Crystal record: Hf4Fe7Ge6 (Im-3m)

The starting structure is that of Hf4Co7Ge6 (Im-3m), with Co replaced by Fe.

Method
VASP relaxed the atoms and the lattice in PBE, with PBE PAW potentials (Fe_pv, Ge_d, Hf_pv), a 520 eV cutoff, Gaussian smearing of 0.1 eV and 5×5×5 k-points along the computed cell's own vectors. The spins are collinear and spin–orbit coupling is left out, so no moment has an orbital part. An atom's moment is the part within a sphere round it, so the atoms' moments needn't add up to the cell's. In a test, such moments on V to Ni lay typically 0.2 to 0.4 μB from measured ordered moments. In a test, a search of spin orders like the one below ended with antiparallel spins for three in four known antiferromagnets, and with parallel ones for seven in eight ferromagnets.

Computing times, on virtual CPUs of a shared server
Method | k-points | Work | Runs | Total CPU time
PBE (VASP) | 5×5×5 | 1 cell of 17 atoms, relaxed | 4 | 3.6 h
A total includes any relaxation, mostly from another method's geometry, and further runs for band edges, spin states, other properties or references, whose cells and meshes can differ.

The PBE formation energy is against the pure elements, each relaxed by the same method, and has no fitted corrections. In a test on known compounds, such values lay typically 0.05 eV per atom from measured enthalpies, and over 0.18 in one case of ten. It doesn't show whether the crystal is stable against other compounds.

Results
Property | Method and value
Net spin moment of the 17-atom cell | PBE gives 4.80 μB
Formation energy | PBE gives −0.453 eV/atom
Volume | PBE gives 14.37 Å³ per atom

In PBE the state given has antiparallel spins that don't cancel, and no gap or one of under 0.1 eV. Its spins started with sizes of 3 μB on Fe. The crystal was first relaxed from a start with parallel spins, and two other patterns of signs were then tried at that geometry. The first state is the one given. The nearest other had antiparallel spins that cancel, and lay 51 meV per atom of Fe above it. An order that wasn't tried may lie lower. The relaxation kept the symmetry of the atoms and their starting spins. Any distortions of under 0.02 Å were then averaged out.

Structure
The crystal is cubic (Im-3m). Its 17-atom cell in JSON:
{"lattice_angstrom": [[-3.9378, 3.9378, 3.9378], [3.9378, -3.9378, 3.9378], [3.9378, 3.9378, -3.9378]], "species": ["Fe", "Fe", "Fe", "Fe", "Fe", "Fe", "Fe", "Ge", "Ge", "Ge", "Ge", "Ge", "Ge", "Hf", "Hf", "Hf", "Hf"], "fractional": [[0.75, 0.25, 0.5], [0.75, 0.5, 0.25], [0.5, 0.25, 0.75], [0.25, 0.5, 0.75], [0.25, 0.75, 0.5], [0.5, 0.75, 0.25], [0.0, 0.0, 0.0], [0.6864, 0.6864, 0.0], [0.3136, 0.0, 0.3136], [0.0, 0.3136, 0.3136], [0.3136, 0.3136, 0.0], [0.6864, 0.0, 0.6864], [0.0, 0.6864, 0.6864], [0.0, 0.0, 0.5], [0.0, 0.5, 0.0], [0.5, 0.0, 0.0], [0.5, 0.5, 0.5]]}

Spin moments in μB, in the same order of atoms:
PBE: 1.13 1.13 1.13 1.13 1.13 1.13 −1.17 −0.02 −0.02 −0.02 −0.02 −0.02 −0.02 −0.12 −0.12 −0.12 −0.12